Relaxed structures: TlSbO4

Films of TlSbO4 were cut with (010) or (100) faces. Each has the bulk's composition, and bare surfaces. Indices refer to the conventional cell of the ordered crystal (Cmmm). The in-plane lattice was held at the bulk's, and all atoms relaxed.

TlSbO4 (Cmmm), relaxed in SOGGA (VASP):
{"group": "Cmmm", "cell": {"a": 6.844, "b": 7.201, "c": 3.223}, "sites": [["O", "4h", 0.2132, 0, 0.5], ["O", "4i", 0, 0.3236, 0], ["Sb", "2c", 0, 0.5, 0.5], ["Tl", "2a", 0, 0, 0]]}

The (010) surface of TlSbO4 (Cmmm), 10.8 Å film, relaxed in r2SCAN (VASP):
18
Lattice="3.2153 0 0 0 6.8477 0 0 0 22.7578" pbc="T T F"
O 0 0 6.483
Sb 1.608 0 7.674
O 1.608 1.994 7.656
O 1.608 4.854 7.656
Tl 0 3.424 7.857
O 0 0 9.021
O 0 3.424 10.121
Tl 0 0 11.379
O 1.608 1.485 11.379
Sb 1.608 3.424 11.379
O 1.608 5.363 11.379
O 0 3.424 12.637
O 0 0 13.737
Tl 0 3.424 14.901
Sb 1.608 0 15.084
O 1.608 1.994 15.102
O 1.608 4.854 15.102
O 0 0 16.275

The (010) surface of TlSbO4 (Cmmm), 10.8 Å film, relaxed in PBEsol (Quantum ESPRESSO):
18
Lattice="3.2393 0 0 0 6.8522 0 0 0 22.7578" pbc="T T F"
O 0 0 6.473
O 1.62 2.009 7.622
O 1.62 4.843 7.622
Sb 1.62 0 7.674
Tl 0 3.426 7.858
O 0 0 9.03
O 0 3.426 10.114
Tl 0 0 11.379
O 1.62 1.474 11.379
Sb 1.62 3.426 11.379
O 1.62 5.378 11.379
O 0 3.426 12.644
O 0 0 13.728
Tl 0 3.426 14.9
Sb 1.62 0 15.084
O 1.62 2.009 15.135
O 1.62 4.843 15.135
O 0 0 16.285

The (010) surface of TlSbO4 (Cmmm), 10.8 Å film, relaxed in SOGGA (VASP):
18
Lattice="3.2231 0 0 0 6.8439 0 0 0 22.7578" pbc="T T F"
O 0 0 6.479
O 1.612 2.004 7.633
O 1.612 4.839 7.633
Sb 1.612 0 7.68
Tl 0 3.422 7.863
O 0 0 9.031
O 0 3.422 10.116
Tl 0 0 11.379
O 1.612 1.472 11.379
Sb 1.612 3.422 11.379
O 1.612 5.372 11.379
O 0 3.422 12.641
O 0 0 13.726
Tl 0 3.422 14.895
Sb 1.612 0 15.077
O 1.612 2.004 15.125
O 1.612 4.839 15.125
O 0 0 16.279

The (100) surface of TlSbO4 (Cmmm), 10.3 Å film, relaxed in r2SCAN (VASP):
18
Lattice="3.2153 0 0 0 7.2113 0 0 0 22.7803" pbc="T T F"
O 1.608 3.606 6.538
O 0 1.222 7.708
O 0 5.989 7.708
Tl 0 3.606 7.847
Sb 1.608 0 7.971
O 1.608 3.606 9.44
O 1.608 0 9.884
Tl 0 0 11.39
O 0 2.307 11.39
Sb 1.608 3.606 11.39
O 0 4.904 11.39
O 1.608 0 12.896
O 1.608 3.606 13.341
Sb 1.608 0 14.81
Tl 0 3.606 14.933
O 0 1.222 15.073
O 0 5.989 15.073
O 1.608 3.606 16.242

The (100) surface of TlSbO4 (Cmmm), 10.3 Å film, relaxed in SOGGA (VASP):
18
Lattice="3.2231 0 0 0 7.2011 0 0 0 22.7803" pbc="T T F"
O 1.612 3.601 6.559
O 0 1.229 7.695
O 0 5.972 7.695
Tl 0 3.601 7.863
Sb 1.612 0 7.973
O 1.612 3.601 9.427
O 1.612 0 9.898
Tl 0 0 11.39
O 0 2.299 11.39
Sb 1.612 3.601 11.39
O 0 4.902 11.39
O 1.612 0 12.882
O 1.612 3.601 13.353
Sb 1.612 0 14.808
Tl 0 3.601 14.917
O 0 1.229 15.086
O 0 5.972 15.086
O 1.612 3.601 16.221
